Crystal record: Tl2CoGe2O6 (C2221)

The starting structure is that of K2ZnGe2O6 (C2221), with Zn replaced by Co, and K replaced by Tl.

Method
VASP relaxed the atoms and the lattice in PBE+U, with PBE PAW potentials (O, Co, Ge_d, Tl_d), a 520 eV cutoff, Gaussian smearing of 0.05 eV, U = 3.32 eV on Co d and 4×4×2 k-points along the computed cell's own vectors. r2SCAN was run once at that geometry, with no U, from the same starting spins. The spins are collinear and spin–orbit coupling is left out, so no moment has an orbital part. An atom's moment is the part within a sphere round it, so the atoms' moments needn't add up to the cell's. In a test, such moments on V to Ni lay typically 0.2 to 0.4 μB from measured ordered moments. In a test, a search of spin orders like the one below ended with antiparallel spins for three in four known antiferromagnets, and with parallel ones for seven in eight ferromagnets.

Computing times, on virtual CPUs of a shared Intel Xeon server
Method | k-points | Work | Runs | Total CPU time
PBE+U (VASP) | 4×4×2 | 1 cell of 22 atoms, relaxed | 5 | 3.4 h
r2SCAN (VASP) | 4×4×2 | 1 cell of 22 atoms, fixed geometry | 1 | 96 min
A total includes any relaxation, mostly from another method's geometry, and further runs for band edges, spin states, other properties or references, whose cells and meshes can differ.

The PBE+U formation energy is against the pure elements, each relaxed by the same method but with no U on Co. It includes the fitted corrections of Wang et al. (2021) that the Materials Project uses: −0.687 eV for each O and −1.638 eV for each Co. In a test on known compounds, such values lay typically 0.05 eV per atom from measured enthalpies, and over 0.18 in one case of ten. It doesn't show whether the crystal is stable against other compounds.

Results
Property | Method and value
Net spin moment of the 22-atom cell | PBE+U gives 6.00 μB, r2SCAN gives 6.00 μB
Formation energy | PBE+U gives −1.684 eV/atom
Volume | PBE+U gives 16.99 Å³ per atom

In PBE+U the state given has parallel spins, and a gap at the computed k-points. Its spins started with sizes of 4 μB on Co. The crystal was first relaxed from a start with parallel spins, and one other pattern of signs was then tried at that geometry. The first state is the one given. The other had antiparallel spins that cancel, and lay within 1 meV per atom of Co of it, above or below. So small a difference leaves the true order open. The relaxation kept the symmetry of the atoms and their starting spins. Any distortions of under 0.02 Å were then averaged out.

Structure
The crystal is orthorhombic (C2221). Its 22-atom cell in fractional coordinates:
a, b, c = 6.049, 6.049, 11.087 Å; α, β, γ = 90°, 90°, 112.91°
O 0.6196 0.98 0.3243
O 0.5418 0.702 0.6266
O 0.702 0.5418 0.3734
O 0.3804 0.02 0.8243
O 0.9832 0.9832 0.5
O 0.4582 0.298 0.1266
O 0.0689 0.9311 0.25
O 0.298 0.4582 0.8734
O 0.0168 0.0168 0
O 0.9311 0.0689 0.75
O 0.02 0.3804 0.1757
O 0.98 0.6196 0.6757
Co 0.6965 0.3035 0.25
Co 0.3035 0.6965 0.75
Ge 0.832 0.8575 0.3593
Ge 0.1425 0.168 0.1407
Ge 0.168 0.1425 0.8593
Ge 0.8575 0.832 0.6407
Tl 0.7529 0.4074 0.9231
Tl 0.5926 0.2471 0.5769
Tl 0.2471 0.5926 0.4231
Tl 0.4074 0.7529 0.0769

Spin moments in μB, in the same order of atoms:
PBE+U: 0.04 0.04 0.04 0.04 0.01 0.04 0.00 0.04 0.01 0.00 0.04 0.04 2.70 2.70 0.01 0.01 0.01 0.01 0.00 0.00 0.00 0.00
r2SCAN: 0.05 0.06 0.06 0.05 0.01 0.06 0.00 0.06 0.01 0.00 0.05 0.05 2.65 2.65 0.01 0.01 0.01 0.01 0.00 0.00 0.00 0.00